Trigonal Fe3PbSn from first principles

The starting structure is that of Fe3Sn2 (R-3m), with half of the Sn replaced by Pb in one ordered arrangement.

VASP relaxed the cell in PBE, with PBE PAW potentials (Fe, Sn_d, Pb_d), a 450 eV cutoff, Gaussian smearing of 0.1 eV. A copy was also relaxed with the machine-learned potential SevenNet-l3i5.

Computing times, on virtual CPUs of a shared server
Method | k-points | One run
PBE (VASP) | 6×6×6 | 5.2 min on 2 CPUs
SevenNet-l3i5 | n/a | under 1 s on 1 CPU
One run is the wall time to compute the 10-atom cell from scratch, at fixed geometry with those k-points, plus any analysis of its bands, orbitals and charges, which differs between methods.

The density of states is a broadened average over interpolated bands, and can be 20% or more from the value at the Fermi level itself. The spins were started parallel, and another order may lie lower.

data_Fe3PbSn
_symmetry_space_group_name_H-M 'R-3m'
_symmetry_Int_Tables_number 166
_cell_length_a 5.376
_cell_length_b 5.376
_cell_length_c 20.508
_cell_angle_alpha 90
_cell_angle_beta 90
_cell_angle_gamma 120
loop_
_atom_site_label
_atom_site_fract_x
_atom_site_fract_y
_atom_site_fract_z
Fe1 0.0175 0.5087 0.1165
Sn1 0 0 0.1066
Pb1 0 0 0.33

Property | PBE | SevenNet-l3i5
Formation energy (eV/atom) | 0.140 | 0.049
Spin moment per atom (μB) | 1.28 | n/a
Volume per atom (Å³) | 17.11 | 17.04
Bulk modulus (GPa) | n/a | 90
Density of states at E_F (states/eV per atom) | 0.57 | n/a

It has no band gap in PBE, and the states at the Fermi level are mainly Fe d.

At 0 K, SevenNet-l3i5 finds no imaginary vibration in a supercell of 80 atoms. In PBE it is unstable against its elements.